Relaxed structures: SrSnO3

In SrSnO3, one O atom in 24 (5-fold site) was replaced by P or S. All runs used one cell of 40 atoms, in which the atoms and the lattice relaxed.

SrSnO3 (Pnma), relaxed in HSE06:
{"group": "Pnma", "cell": {"a": 5.724, "b": 8.073, "c": 5.706}, "sites": [["O", "4c", 0.0146, 0.25, 0.9323], ["O", "8d", 0.2172, 0.0356, 0.2832], ["Sn", "4a", 0, 0, 0], ["Sr", "4c", 0.0277, 0.75, 0.5059]]}

P substituting for O (5-fold site) in SrSnO3 (Pnma), 1 in 24, spin-polarized, relaxed in HSE06:
40
Lattice="-5.7655 0.0343 -5.7624 5.8508 -0.0177 -5.8485 -0.0061 -8.1334 5.8173" pbc="T T T"
O -1.178 -0.224 -9.944
Sr 0.157 -2.109 -8.809
Sn -2.807 0.009 -8.628
O -0.031 -2.041 -6.21
Sn 0.061 -4.015 -5.849
Sr -2.747 -2.073 -5.819
Sr 3.111 -1.993 -5.767
Sn -5.723 0.015 -5.746
Sn -0.026 -0.017 -5.643
O 0.127 -6.063 -5.504
O -4.027 -0.277 -4.627
O 1.571 -3.827 -4.453
O 1.697 -0.312 -4.471
O -4.194 -3.757 -4.447
O -1.344 -3.772 -4.272
O 4.493 -3.724 -4.296
O -1.126 -0.426 -4.048
O 3.242 -6.109 -3.416
O -2.791 -6.06 -3.197
Sr -0.268 -5.673 -3.106
Sn -2.726 -0.031 -2.963
Sn 2.967 -4.128 -2.947
Sn -2.912 -4.005 -2.864
Sr 0.286 -2.069 -2.846
O 2.897 -2.09 -2.563
O -2.963 -2.036 -2.471
P 1.135 -7.61 -1.824
O -4.474 -4.306 -1.558
O 1.362 -4.343 -1.583
O 4.25 -4.393 -1.364
O -1.557 -4.332 -1.319
O 4.256 -7.887 -1.24
O -1.761 -7.943 -1.055
O -0.052 -2.062 -0.344
Sr -3.035 -6.069 -0.034
Sn -0.001 -4.107 0.019
Sr 2.916 -6.043 0.069
O 0.037 -6.084 0.543
Sr -0.091 -6.112 3.031
O 1.246 -7.918 4.144

P substituting for O (5-fold site) in SrSnO3 (Pnma), 1 in 24, spin-polarized, relaxed in PBEsol:
40
Lattice="-5.7907 0.0388 -5.7554 5.8617 -0.0176 -5.8267 0.0041 -8.1514 5.8061" pbc="T T T"
O -1.174 -0.236 -9.892
Sr 0.203 -2.096 -8.796
Sn -2.826 0.01 -8.606
O -0.077 -2.043 -6.24
Sn 0.05 -4.02 -5.83
Sr -2.706 -2.068 -5.795
Sr 3.155 -2.014 -5.73
Sn -5.752 0.018 -5.736
Sn -0.018 -0.017 -5.641
O 0.155 -6.069 -5.45
O -4.047 -0.317 -4.62
O 1.636 -3.791 -4.501
O -4.156 -3.72 -4.498
O 1.723 -0.346 -4.48
O -1.299 -3.725 -4.202
O 4.557 -3.719 -4.228
O -1.115 -0.453 -4.029
O 3.278 -6.124 -3.45
O -2.815 -6.065 -3.218
Sr -0.337 -5.703 -3.079
Sn -2.728 -0.029 -2.951
Sn 2.976 -4.143 -2.934
Sn -2.93 -4.003 -2.857
Sr 0.325 -2.083 -2.856
O 2.893 -2.098 -2.516
O -3.011 -2.033 -2.418
P 1.13 -7.603 -1.851
O 1.305 -4.367 -1.643
O -4.545 -4.328 -1.61
O -1.617 -4.376 -1.261
O 4.205 -4.443 -1.295
O 4.25 -7.869 -1.2
O -1.776 -7.912 -1.032
O -0.095 -2.067 -0.381
Sr -3.105 -6.074 -0.048
Sn 0.004 -4.114 0.017
Sr 2.855 -6.067 0.074
O 0.143 -6.094 0.566
Sr -0.115 -6.127 3.033
O 1.242 -7.914 4.123

P substituting for O (5-fold site) in SrSnO3 (Pnma), 1 in 24, spin-polarized, relaxed in r2SCAN:
40
Lattice="-5.77 0.0368 -5.777 5.8574 -0.0208 -5.8653 -0.0034 -8.1465 5.8326" pbc="T T T"
O -1.175 -0.208 -9.969
Sr 0.156 -2.11 -8.831
Sn -2.811 0.009 -8.651
O -0.03 -2.043 -6.227
Sn 0.064 -4.022 -5.863
Sr -2.748 -2.078 -5.834
Sr 3.107 -2.005 -5.787
Sn -5.728 0.018 -5.762
Sn -0.024 -0.015 -5.659
O 0.137 -6.073 -5.522
O -4.028 -0.276 -4.641
O -4.197 -3.76 -4.457
O 1.576 -3.83 -4.464
O 1.699 -0.314 -4.482
O -1.343 -3.781 -4.285
O 4.497 -3.734 -4.312
O -1.128 -0.43 -4.063
O 3.251 -6.121 -3.431
O -2.806 -6.068 -3.2
Sr -0.267 -5.7 -3.113
Sn 2.973 -4.137 -2.955
Sn -2.729 -0.028 -2.974
Sn -2.912 -4.011 -2.873
Sr 0.276 -2.079 -2.853
O 2.912 -2.095 -2.572
O -2.954 -2.038 -2.48
P 1.15 -7.628 -1.822
O -4.472 -4.302 -1.557
O 1.366 -4.349 -1.587
O 4.259 -4.406 -1.37
O -1.555 -4.338 -1.325
O 4.265 -7.898 -1.247
O -1.756 -7.951 -1.059
O -0.055 -2.066 -0.341
Sr -3.032 -6.07 -0.035
Sn 0 -4.114 0.019
Sr 2.921 -6.055 0.071
O 0.035 -6.094 0.548
Sr -0.083 -6.121 3.041
O 1.25 -7.939 4.154

S substituting for O (5-fold site) in SrSnO3 (Pnma), 1 in 24, relaxed in HSE06:
40
Lattice="-5.7341 0.0254 -5.7162 5.8828 -0.0156 -5.866 -0.0455 -8.0858 5.798" pbc="T T T"
O -1.141 -0.193 -9.931
Sr 0.232 -2.041 -8.756
Sn -2.786 0.002 -8.61
O -0.052 -2.025 -6.18
Sn 0.087 -4.003 -5.813
Sr -2.711 -2.073 -5.789
Sr 3.143 -1.989 -5.775
Sn -5.698 0.014 -5.715
Sn -0.024 -0.014 -5.64
O 0.197 -6.038 -5.463
O -4 -0.283 -4.588
O 1.644 -3.769 -4.493
O 1.697 -0.322 -4.502
O -4.143 -3.738 -4.441
O 4.546 -3.715 -4.277
O -1.275 -3.796 -4.203
O -1.118 -0.435 -4.05
O 3.23 -6.083 -3.442
O -2.816 -6.036 -3.179
Sr -0.265 -5.795 -3.028
Sn 2.979 -4.098 -2.957
Sn -2.708 -0.021 -2.965
Sr 0.285 -2.088 -2.851
Sn -2.889 -3.989 -2.845
O 2.918 -2.063 -2.569
O -2.922 -2.013 -2.458
S 1.231 -7.647 -1.745
O 1.342 -4.292 -1.613
O -4.482 -4.248 -1.54
O 4.233 -4.38 -1.357
O 4.263 -7.807 -1.305
O -1.567 -4.331 -1.292
O -1.728 -7.844 -1.087
O -0.081 -2.042 -0.347
Sr -3.054 -6.024 -0.031
Sr 2.861 -6.025 0.02
Sn -0.006 -4.078 0.023
O 0.019 -6.062 0.532
Sr -0.123 -6.052 3.012
O 1.22 -7.873 4.121

S substituting for O (5-fold site) in SrSnO3 (Pnma), 1 in 24, relaxed in PBEsol:
40
Lattice="-5.7505 0.0271 -5.7147 5.8915 -0.0191 -5.8564 -0.038 -8.0949 5.7912" pbc="T T T"
O -1.136 -0.222 -9.904
Sr 0.27 -2.038 -8.759
Sn -2.795 0.001 -8.602
O -0.076 -2.025 -6.222
Sn 0.082 -4.006 -5.807
Sr -2.677 -2.071 -5.776
Sr 3.179 -2 -5.754
Sn -5.719 0.014 -5.711
Sn -0.019 -0.013 -5.637
O 0.216 -6.044 -5.419
O -4.002 -0.316 -4.601
O -4.117 -3.704 -4.478
O 1.686 -3.74 -4.527
O 1.718 -0.356 -4.516
O -1.245 -3.759 -4.163
O 4.588 -3.704 -4.237
O -1.111 -0.476 -4.038
O 3.262 -6.096 -3.478
O -2.819 -6.04 -3.211
Sr -0.306 -5.805 -3.013
Sn 2.986 -4.111 -2.952
Sn -2.713 -0.022 -2.963
Sr 0.323 -2.096 -2.859
Sn -2.898 -3.988 -2.844
O 2.908 -2.07 -2.53
O -2.967 -2.011 -2.411
S 1.221 -7.641 -1.771
O 1.307 -4.318 -1.652
O -4.526 -4.277 -1.575
O 4.252 -7.784 -1.28
O -1.606 -4.37 -1.255
O 4.206 -4.42 -1.315
O -1.739 -7.816 -1.071
O -0.113 -2.045 -0.386
Sr -3.105 -6.032 -0.045
Sr 2.817 -6.037 0.017
Sn -0.003 -4.083 0.021
O 0.094 -6.069 0.565
Sr -0.146 -6.057 3.021
O 1.212 -7.857 4.1

S substituting for O (5-fold site) in SrSnO3 (Pnma), 1 in 24, relaxed in r2SCAN:
40
Lattice="-5.7386 0.027 -5.7314 5.8895 -0.0178 -5.8837 -0.0439 -8.0986 5.814" pbc="T T T"
O -1.142 -0.183 -9.96
Sr 0.227 -2.047 -8.782
Sn -2.788 0.002 -8.633
O -0.05 -2.027 -6.199
Sn 0.089 -4.009 -5.829
Sr -2.716 -2.076 -5.805
Sr 3.139 -1.997 -5.796
Sn -5.703 0.015 -5.73
Sn -0.024 -0.013 -5.657
O 0.202 -6.048 -5.481
O -4.003 -0.283 -4.601
O 1.641 -3.773 -4.498
O 1.696 -0.325 -4.511
O -4.152 -3.739 -4.445
O 4.545 -3.725 -4.299
O -1.282 -3.806 -4.223
O -1.121 -0.438 -4.066
O 3.237 -6.094 -3.456
O -2.829 -6.044 -3.183
Sr -0.258 -5.812 -3.036
Sn 2.984 -4.107 -2.966
Sn -2.71 -0.017 -2.975
Sn -2.889 -3.994 -2.854
Sr 0.276 -2.094 -2.858
O 2.934 -2.069 -2.579
O -2.913 -2.014 -2.466
S 1.242 -7.667 -1.744
O 1.351 -4.299 -1.611
O -4.478 -4.245 -1.536
O 4.246 -4.392 -1.368
O 4.272 -7.817 -1.313
O -1.561 -4.337 -1.303
O -1.726 -7.854 -1.091
O -0.081 -2.045 -0.345
Sr -3.05 -6.028 -0.032
Sr 2.874 -6.035 0.024
Sn -0.005 -4.085 0.022
O 0.017 -6.072 0.534
Sr -0.113 -6.061 3.021
O 1.223 -7.894 4.133
